Relaxed structures: TiVO4

Biaxial strain was applied to TiVO4 in the (001) plane. Positive strain is tensile. Indices refer to the conventional cell of the ordered crystal (Pmc21). The atoms and the rest of the lattice relaxed, so that the only stress is the imposed one.

TiVO4 (Pmc21), spin-polarized, relaxed in PBEsol (GPAW):
{"group": "Pmc2_1", "cell": {"a": 3.78, "b": 8.711, "c": 5.829}, "sites": [["O", "2a", 0, 0.0299, 0.2902], ["O", "2a", 0, 0.3408, 0.9941], ["O", "2b", 0.5, 0.1689, 0.9842], ["O", "2b", 0.5, 0.4951, 0.7331], ["Ti", "2a", 0, 0.1174, 0.0127], ["V", "2b", 0.5, 0.3876, 0.9858]]}

TiVO4 (Pmc21), -0.75% biaxial strain in the (001) plane, spin-polarized, relaxed in PBEsol (GPAW):
{"group": "Pmc2_1", "cell": {"a": 3.752, "b": 8.648, "c": 5.821}, "sites": [["O", "2a", 0, 0.0381, 0.303], ["O", "2a", 0, 0.3409, 0.0029], ["O", "2b", 0.5, 0.1672, 0.9776], ["O", "2b", 0.5, 0.4833, 0.7183], ["Ti", "2a", 0, 0.116, 0.0194], ["V", "2b", 0.5, 0.3876, 0.9789]]}

TiVO4 (Pmc21), +0.75% biaxial strain in the (001) plane, spin-polarized, relaxed in PBEsol (GPAW):
{"group": "Pmc2_1", "cell": {"a": 3.809, "b": 8.779, "c": 5.805}, "sites": [["O", "2a", 0, 0.0236, 0.2819], ["O", "2a", 0, 0.3409, 0.9954], ["O", "2b", 0.5, 0.1703, 0.9875], ["O", "2b", 0.5, 0.4963, 0.7368], ["Ti", "2a", 0, 0.1191, 0.0095], ["V", "2b", 0.5, 0.3872, 0.9889]]}

TiVO4 (Pmc21), +1.5% biaxial strain in the (001) plane, spin-polarized, relaxed in PBEsol (GPAW):
{"group": "Pmc2_1", "cell": {"a": 3.837, "b": 8.844, "c": 5.791}, "sites": [["O", "2a", 0, 0.0117, 0.2654], ["O", "2a", 0, 0.3411, 0.9976], ["O", "2b", 0.5, 0.1721, 0.9934], ["O", "2b", 0.5, 0.499, 0.7447], ["Ti", "2a", 0, 0.1209, 0.004], ["V", "2b", 0.5, 0.3871, 0.995]]}

TiVO4 (Pmc21), +1.5% biaxial strain in the (001) plane, other dimensions held, spin-polarized, relaxed in PBEsol (GPAW):
{"group": "Pmc2_1", "cell": {"a": 3.837, "b": 8.844, "c": 5.834}, "sites": [["O", "2a", 0, 0, 0.2503], ["O", "2a", 0, 0.3412, 0.9997], ["O", "2b", 0.5, 0.1728, 0.0004], ["O", "2b", 0.5, 0.5, 0.7497], ["Ti", "2a", 0, 0.1206, 0.0002], ["V", "2b", 0.5, 0.388, 0.9998]]}
